Computed properties of Sn2GeC7 (Imm2)

Sn2GeC7 was built from Sn2GeSi7 (Imm2; itself made from Si by substitution) by replacing Si by C.

r2SCAN: meta-GGA DFT (VASP), gave the structure
PBEsol: plane-wave DFT (VASP), relaxed for itself
PET-OMat-S: machine-learned potential, relaxed for itself

Computing times, on virtual CPUs of a shared Intel Xeon server
Method | k-points | One run
r2SCAN (VASP) | 9×9×9 | 3 min on 4 CPUs
PBEsol (VASP) | 9×9×9 | 2.5 min on 2 CPUs
TPSS (VASP) | 9×9×9 | 9 min on 2 CPUs
PET-OMat-S | n/a | under 1 s on 1 CPU
One run is the wall time to compute the 10-atom cell from scratch, at fixed geometry with those k-points, plus any analysis of its bands, orbitals and charges, which differs between methods.

An atom moved by 1.4 Å as the cell relaxed, so its bonds may not be those that it was built with. The cell's proportions changed by 51% as it relaxed. A machine-learned potential finds that this structure, once disturbed, distorts and gains at least 523 meV per atom. The formation energy's elemental references include diamond-cubic C. The density of states is a broadened average over interpolated bands, and can be 20% or more from the value at the Fermi level itself.

{"space_group": "Imm2 (No. 44)", "abc_angstrom": [2.669, 3.02, 29.094], "angles": [90, 90, 90], "sites": [["C", "2b", 0.5, 0, 0.0893], ["C", "2a", 0, 0, 0.0624], ["C", "2a", 0, 0, 0.3312], ["C", "2b", 0, 0.5, 0.4695], ["C", "2a", 0, 0, 0.9423], ["C", "2b", 0, 0.5, 0.0298], ["C", "2a", 0, 0, 0.5017], ["Ge", "2b", 0, 0.5, 0.2885], ["Sn", "2a", 0, 0, 0.6459], ["Sn", "2b", 0.5, 0, 0.3895]]}

Property | Method and value
Formation energy (eV/atom) | r2SCAN gives 1.032, PBEsol gives 0.993, PET-OMat-S gives 1.007
Volume per atom (Å³) | r2SCAN gives 11.73, PBEsol gives 11.33, PET-OMat-S gives 11.92
Density of states at E_F (states/eV per atom) | r2SCAN gives 0.13, PBEsol gives 0.14

It has no band gap in r2SCAN.

At 0 K, PET-OMat-S finds it unstable, with imaginary vibration at the zone centre (down to 113i cm⁻¹). In r2SCAN it is unstable against its elements.